Relaxed structures: Sr2AuIn3

One point defect at a time was put into Sr2AuIn3: In vacancy (site 2 of 3); Au vacancy. The perfect cell has 24 atoms. Its lattice was held, and the atoms relaxed.

Sr2AuIn3 (Cm), relaxed in PBEsol:
{"group": "Cm", "cell": {"a": 11.429, "b": 4.882, "c": 7.829, "beta": 131.69}, "sites": [["Au", "2a", 0.1195, 0.5, 0.4133], ["In", "2a", 0.1157, 0.5, 0.7935], ["In", "2a", 0.2797, 0, 0.5887], ["In", "2a", 0.3023, 0, 0.0011], ["Sr", "2a", 0.0005, 0, 0.0002], ["Sr", "2a", 0.4051, 0.5, 0.4003]]}

Sr2AuIn3 (Cm), relaxed in r2SCAN+D3(BJ)-ATM:
{"group": "Cm", "cell": {"a": 11.534, "b": 4.89, "c": 7.896, "beta": 131.7}, "sites": [["Au", "2a", 0.1193, 0.5, 0.4108], ["In", "2a", 0.1155, 0.5, 0.7963], ["In", "2a", 0.28, 0, 0.5889], ["In", "2a", 0.3008, 0, 0.9984], ["Sr", "2a", 0.0007, 0, 0.0013], ["Sr", "2a", 0.4064, 0.5, 0.4013]]}

A neutral In vacancy (site 2 of 3) in Sr2AuIn3 (Cm), 24-atom cell, relaxed in r2SCAN:
23
Lattice="-5.2769 -4.9101 5.9475 5.2769 -4.9101 -5.9475 6.3226 4.9101 5.9085" pbc="T T T"
In 5.424 -4.91 -2.445
In 2.464 -7.442 -1.215
In 2.464 -2.378 -1.215
In 3.493 -4.91 -0.062
Sr 5.698 -2.31 -0.01
Sr 0.073 0 0.034
Au 4.975 -4.91 2.35
Sr 8.418 0 2.347
Sr 2.606 -7.396 2.357
Sr 2.606 -2.424 2.357
Au -0.802 -7.363 2.469
Au -0.802 -2.457 2.469
Au 5.079 0 2.643
In 0.177 -4.91 3.365
In 5.957 -2.538 3.467
In 5.957 2.538 3.467
In 2.916 -4.91 4.699
In 2.882 0 4.752
Sr 6.348 0 5.845
Sr 0.422 -2.6 5.938
In 4.015 -2.461 5.909
In 4.015 2.461 5.909
Sr 3.109 0 8.274

A neutral In vacancy (site 2 of 3) in Sr2AuIn3 (Cm), 24-atom cell, relaxed in PBEsol:
23
Lattice="-5.1931 -4.8817 5.8587 5.1931 -4.8817 -5.8587 6.2358 4.8817 5.8323" pbc="T T T"
In 5.333 -4.882 -2.393
In 2.448 -7.407 -1.207
In 2.448 -2.356 -1.207
In 3.437 -4.882 -0.026
Sr 5.624 -2.286 -0.001
Sr 0.082 0 0.03
Sr 2.558 -7.368 2.322
Sr 2.558 -2.395 2.322
Sr 8.281 0 2.318
Au -0.787 -7.327 2.432
Au 4.891 -4.882 2.352
Au -0.787 -2.437 2.432
Au 4.978 0 2.59
In 0.167 -4.882 3.319
In 5.878 -2.514 3.427
In 5.878 2.514 3.427
In 2.91 -4.882 4.609
In 2.85 0 4.685
In 3.964 -2.446 5.846
Sr 6.263 0 5.763
In 3.964 2.446 5.846
Sr 0.431 -2.596 5.858
Sr 3.052 0 8.149

A neutral In vacancy (site 2 of 3) in Sr2AuIn3 (Cm), 24-atom cell, relaxed in r2SCAN+D3(BJ)-ATM:
23
Lattice="-5.2397 -4.8904 5.9066 5.2397 -4.8904 -5.9066 6.2941 4.8904 5.8822" pbc="T T T"
In 5.394 -4.89 -2.422
In 2.452 -7.418 -1.201
In 2.452 -2.363 -1.201
In 3.469 -4.89 -0.057
Sr 5.668 -2.298 0.002
Sr 0.08 0 0.035
Sr 2.592 -7.371 2.343
Au 4.95 -4.89 2.343
Sr 2.592 -2.41 2.343
Sr 8.371 0 2.345
Au -0.792 -7.335 2.448
Au -0.792 -2.446 2.448
Au 5.045 0 2.616
In 0.175 -4.89 3.355
In 5.933 -2.525 3.457
In 5.933 2.525 3.457
In 2.904 -4.89 4.675
In 2.868 0 4.73
Sr 6.32 0 5.824
Sr 0.428 -2.592 5.908
In 3.998 -2.452 5.878
In 3.998 2.452 5.878
Sr 3.098 0 8.228

A neutral Au vacancy in Sr2AuIn3 (Cm), 24-atom cell, relaxed in r2SCAN:
23
Lattice="-5.2769 -4.9101 5.9475 5.2769 -4.9101 -5.9475 6.3226 4.9101 5.9085" pbc="T T T"
In 5.413 -4.91 -2.46
In 2.39 -7.355 -1.225
In 2.39 -2.465 -1.225
Sr 5.791 -2.476 -0.056
Sr 0.003 -4.91 0.036
In 3.484 -4.91 -0.035
Sr 0.035 0 0.066
Sr 8.432 0 2.336
Au -0.766 -7.356 2.445
Sr 2.618 -7.401 2.376
Au 4.976 -4.91 2.403
Au -0.766 -2.464 2.445
Sr 2.618 -2.42 2.376
In 0.183 -4.91 3.48
In 5.926 -2.493 3.484
In 5.926 2.493 3.484
In 2.97 -4.91 4.687
In 2.848 0 4.842
In -1.768 -4.91 5.835
Sr 0.514 -2.434 5.891
In 4.03 -2.45 5.902
In 4.03 2.45 5.902
Sr 3.117 0 8.316

A neutral Au vacancy in Sr2AuIn3 (Cm), 24-atom cell, relaxed in PBEsol:
23
Lattice="-5.1931 -4.8817 5.8587 5.1931 -4.8817 -5.8587 6.2358 4.8817 5.8323" pbc="T T T"
In 5.334 -4.882 -2.431
In 2.374 -7.318 -1.22
In 2.374 -2.445 -1.22
Sr 5.716 -2.475 -0.058
Sr 0.01 -4.882 0.042
In 3.433 -4.882 -0.021
Sr 0.037 0 0.046
Sr 2.562 -7.341 2.335
Sr 2.562 -2.422 2.335
Sr 8.286 0 2.307
Au -0.768 -7.311 2.426
Au 4.902 -4.882 2.385
Au -0.768 -2.452 2.426
In 0.175 -4.882 3.449
In 5.836 -2.458 3.435
In 5.836 2.458 3.435
In 2.943 -4.882 4.618
In 2.858 0 4.724
In -1.721 -4.882 5.814
Sr 0.523 -2.406 5.801
In 3.975 -2.437 5.846
In 3.975 2.437 5.846
Sr 3.059 0 8.193

A neutral Au vacancy in Sr2AuIn3 (Cm), 24-atom cell, relaxed in r2SCAN+D3(BJ)-ATM:
23
Lattice="-5.2397 -4.8904 5.9066 5.2397 -4.8904 -5.9066 6.2941 4.8904 5.8822" pbc="T T T"
In 5.38 -4.89 -2.44
In 2.375 -7.325 -1.214
In 2.375 -2.455 -1.214
Sr 0.006 -4.89 0.038
In 3.463 -4.89 -0.027
Sr 5.76 -2.465 -0.045
Sr 0.035 0 0.058
Sr 8.375 0 2.33
Sr 2.605 -7.374 2.363
Au -0.759 -7.326 2.428
Au 4.958 -4.89 2.397
Au -0.759 -2.455 2.428
Sr 2.605 -2.407 2.363
In 0.19 -4.89 3.463
In 5.898 -2.469 3.468
In 5.898 2.469 3.468
In 2.957 -4.89 4.664
In 2.84 0 4.813
In -1.749 -4.89 5.809
Sr 0.52 -2.425 5.861
In 4.013 -2.44 5.874
In 4.013 2.44 5.874
Sr 3.106 0 8.272
